Relaxed structures: HfSe2

The amount of N in strained HfSe2 was varied, by putting it in place of one Se atom in cells of 27, 12 and 6 atoms. In each cell the atoms and the lattice normal to the strained plane relaxed.

N substituting for Se in HfSe2 (P-3m1), under -0.5% of biaxial strain in the (0001) plane, 5.56% N, relaxed in PBE+D3(BJ) (VASP):
{"group": "R3m", "cell": {"a": 11.091, "c": 18.08}, "sites": [["Hf", "9b", 0.2002, 0.1001, 0.4395], ["Hf", "9b", 0.2206, 0.1103, 0.1109], ["Hf", "9b", 0.2213, 0.4427, 0.4421], ["N", "3a", 0, 0, 0.4014], ["Se", "3a", 0, 0, 0.021], ["Se", "3a", 0, 0, 0.6883], ["Se", "9b", 0.1052, 0.5526, 0.2003], ["Se", "9b", 0.1073, 0.5536, 0.8626], ["Se", "9b", 0.111, 0.2221, 0.8636], ["Se", "18c", 0.0031, 0.3356, 0.0221]]}

N substituting for Se in HfSe2 (P-3m1), under -0.5% of biaxial strain in the (0001) plane, 12.5% N, relaxed in PBE+D3(BJ) (VASP):
12
Lattice="-1.7412 -3.2638 -5.9421 1.9559 3.1398 -5.9421 7.3948 -0.0003 -0.1308" pbc="T T T"
Se 5.63 -1.116 -7.671
Se 1.927 -1.102 -7.621
Se 3.767 2.084 -7.621
N 7.485 2.082 -6.865
Hf 7.498 0.144 -6.197
Hf 9.17 3.04 -6.197
Hf 3.811 -0.066 -6.055
Hf 5.818 3.045 -6.13
Se 0.147 -2.219 -4.569
Se 3.835 -2.166 -4.45
Se 5.642 0.964 -4.45
Se 2.019 0.969 -4.396

N substituting for Se in HfSe2 (P-3m1), under -0.5% of biaxial strain in the (0001) plane, 25% N, spin-polarized, relaxed in PBE+D3(BJ) (VASP):
6
Lattice="1.8486 3.2018 0 -3.6972 0 0 0 0 10.9475" pbc="T T T"
Hf 0 0 0.13
Se -1.849 1.067 1.741
N 0 2.135 4.401
Hf 0 0 4.877
Se -1.849 1.067 6.721
Se 0 2.135 9.498
